Relaxed structures: PdCu

Films of PdCu were cut with (10-10) or (11-20) faces. Each has the bulk's composition, and bare surfaces. Indices refer to the conventional cell of the ordered crystal (R-3m). On the cubic axes of the simpler crystal in which Cu and Pd aren't told apart, (10-10) is of the type {211} and (11-20) is of the type {110}. The in-plane lattice was held at the bulk's, and all atoms relaxed.

The (10-10) surface of PdCu (R-3m), 9.3 Å film, relaxed in r2SCAN:
24
Lattice="2.7031 0 0 0 12.6691 0 0 0 21.519" pbc="T T F"
Pd 1.352 8.508 6.584
Cu 1.352 2.249 6.774
Pd 0 4.355 7.206
Cu 0 10.543 7.43
Pd 1.352 0.002 7.876
Cu 1.352 6.387 8.091
Cu 0 2.139 8.83
Pd 0 8.431 8.923
Pd 1.352 4.257 9.577
Cu 1.352 10.558 9.633
Pd 0 0.009 10.253
Cu 0 6.329 10.425
Cu 1.352 2.117 11.094
Pd 1.352 8.437 11.266
Pd 0 4.189 11.942
Cu 0 10.557 11.886
Pd 1.352 0.015 12.596
Cu 1.352 6.307 12.689
Cu 0 2.059 13.428
Pd 0 8.444 13.643
Cu 1.352 10.572 14.089
Pd 1.352 4.091 14.313
Cu 0 6.197 14.745
Pd 0 12.607 14.935

The (10-10) surface of PdCu (R-3m), 9.3 Å film, relaxed in PBEsol:
24
Lattice="2.6801 0 0 0 12.6416 0 0 0 21.519" pbc="T T F"
Pd 1.34 8.49 6.616
Cu 1.34 2.229 6.79
Pd 0 4.327 7.246
Cu 0 10.525 7.444
Pd 1.34 0.002 7.915
Cu 1.34 6.366 8.099
Cu 0 2.129 8.849
Pd 0 8.412 8.929
Pd 1.34 4.244 9.59
Cu 1.34 10.534 9.638
Pd 0 0.007 10.269
Cu 0 6.316 10.42
Cu 1.34 2.112 11.099
Pd 1.34 8.421 11.25
Pd 0 4.184 11.929
Cu 0 10.535 11.881
Pd 1.34 0.016 12.59
Cu 1.34 6.299 12.67
Cu 0 2.062 13.42
Pd 0 8.426 13.604
Cu 1.34 10.544 14.075
Pd 1.34 4.1 14.273
Cu 0 6.198 14.729
Pd 0 12.579 14.903

The (11-20) surface of PdCu (R-3m), 9.4 Å film, relaxed in r2SCAN:
14
Lattice="4.5022 -0.0054 0 -1.6177 4.3936 0 0 0 21.0484" pbc="T T F"
Pd -0.809 2.197 6.474
Cu 2.251 -0.003 6.719
Pd 0 0 7.787
Cu 1.442 2.194 7.81
Cu 2.251 -0.003 9.221
Pd -0.809 2.197 9.164
Pd 0 0 10.524
Cu 1.442 2.194 10.524
Cu 2.251 -0.003 11.828
Pd -0.809 2.197 11.884
Cu 1.442 2.194 13.238
Pd 0 0 13.261
Cu 2.251 -0.003 14.329
Pd -0.809 2.197 14.574

The (11-20) surface of PdCu (R-3m), 9.4 Å film, relaxed in PBEsol:
14
Lattice="4.489 0.0039 0 -1.6039 4.3561 0 0 0 21.0484" pbc="T T F"
Pd -0.802 2.178 6.514
Cu 2.244 0.002 6.739
Pd 0 0 7.811
Cu 1.443 2.18 7.836
Cu 2.244 0.002 9.23
Pd -0.802 2.178 9.177
Pd 0 0 10.524
Cu 1.443 2.18 10.524
Cu 2.244 0.002 11.818
Pd -0.802 2.178 11.872
Pd 0 0 13.237
Cu 1.443 2.18 13.213
Cu 2.244 0.002 14.31
Pd -0.802 2.178 14.534
